Crystal record: Pb2Zn3S4Se (R3m)

This crystal was built from Mg2Zn3S4Se (R3m; itself made from ZnS by substitution) by replacing Mg by Pb.

The geometry is from PBEsol (VASP, 450 eV cutoff) under symmetry constraints. Single-point runs followed with r2SCAN (VASP). Values from the machine-learned potential PET-OMAD-S follow a separate relaxation.

Computing times, on virtual CPUs of a shared server
Method | k-points | One run
PBEsol (VASP) | 7×7×7 | 4.3 min on 2 CPUs
r2SCAN (VASP) | 7×7×7 | 19 min on 16 CPUs
PET-OMAD-S | n/a | under 1 s on 1 CPU
One run is the wall time to compute the 10-atom cell from scratch, at fixed geometry with those k-points, plus any analysis of its bands, orbitals and charges, which differs between methods.

A machine-learned potential finds that this structure, once disturbed, distorts and gains at least 51 meV per atom. Spin-orbit coupling is left out of the properties listed below, though the crystal holds Pb. The formation energy's elemental references include the S8 molecule.

The crystal is trigonal (R3m). Its primitive cell in POSCAR format:
Pb2Zn3S4Se
1.0
1.9589 -3.393 0
3.9179 0 0
-1.9589 -1.131 18.67
Pb S Zn Se
2 4 3 1
Direct
0.1351 0.7297 0.5946
0.9979 0.0042 0.0062
0.6913 0.6175 0.9262
0.0785 0.843 0.7645
0.4952 0.0096 0.5144
0.2154 0.5693 0.3539
0.7341 0.5319 0.7978
0.5382 0.9236 0.3855
0.2581 0.4838 0.2257
0.9396 0.1208 0.1812

Property | PBEsol | PET-OMAD-S | r2SCAN
Band gap (eV) | 0.37 | n/a | 0.58
Formation energy (eV/atom) | −0.530 | −0.544 | n/a
Volume per atom (Å³) | 24.82 | 24.84 | n/a
Harmonic-mean electron mass (m_e) | 0.840 | n/a | 0.964

In PBEsol the gap is indirect; the valence edge is mainly Se p; the conduction edge is mainly Pb p and S p. Local-orbital PBE in the program CP2K has no result, as it failed a test of convergence.

At 0 K, PET-OMAD-S finds a vibration that is very soft or unstable.